Relaxed structures: AgAuBr2

In AgAuBr2, every Ag atom was replaced by Li, Na or Cu. Each began in the structure of AgAuBr2, and the atoms and the lattice relaxed within its symmetry.

AgAuBr2 (R-3m), unstable to distortion according to a learned potential, relaxed in PBEsol (VASP):
{"group": "R-3m", "cell": {"a": 4.041, "c": 19.275}, "sites": [["Ag", "3a", 0, 0, 0], ["Au", "3b", 0, 0, 0.5], ["Br", "6c", 0, 0, 0.2494]]}

LiAuBr2 (R-3m), unstable to distortion according to a learned potential, relaxed in r2SCAN (VASP):
{"group": "R-3m", "cell": {"a": 4.032, "c": 19.315}, "sites": [["Au", "3b", 0, 0, 0.5], ["Br", "6c", 0, 0, 0.2547], ["Li", "3a", 0, 0, 0]]}

LiAuBr2 (R-3m), unstable to distortion according to a learned potential, relaxed in PBEsol (VASP):
{"group": "R-3m", "cell": {"a": 4.042, "c": 18.49}, "sites": [["Au", "3b", 0, 0, 0.5], ["Br", "6c", 0, 0, 0.2527], ["Li", "3a", 0, 0, 0]]}

NaAuBr2 (R-3m), unstable to distortion according to a learned potential, relaxed in PBEsol (VASP):
{"group": "R-3m", "cell": {"a": 4.227, "c": 18.913}, "sites": [["Au", "3b", 0, 0, 0.5], ["Br", "6c", 0, 0, 0.2438], ["Na", "3a", 0, 0, 0]]}

CuAuBr2 (R-3m), unstable to distortion according to a learned potential, relaxed in PBEsol (VASP):
{"group": "R-3m", "cell": {"a": 3.719, "c": 20.289}, "sites": [["Au", "3b", 0, 0, 0.5], ["Br", "6c", 0, 0, 0.2602], ["Cu", "3a", 0, 0, 0]]}

NaAuBr2 (R-3m), held on the lattice of AgAuBr2, relaxed in r2SCAN (VASP):
{"group": "R-3m", "cell": {"a": 4.108, "c": 19.74}, "sites": [["Au", "3b", 0, 0, 0.5], ["Br", "6c", 0, 0, 0.248], ["Na", "3a", 0, 0, 0]]}

NaAuBr2 (R-3m), held on the lattice of AgAuBr2, relaxed in PBEsol (VASP):
{"group": "R-3m", "cell": {"a": 4.041, "c": 19.28}, "sites": [["Au", "3b", 0, 0, 0.5], ["Br", "6c", 0, 0, 0.2462], ["Na", "3a", 0, 0, 0]]}
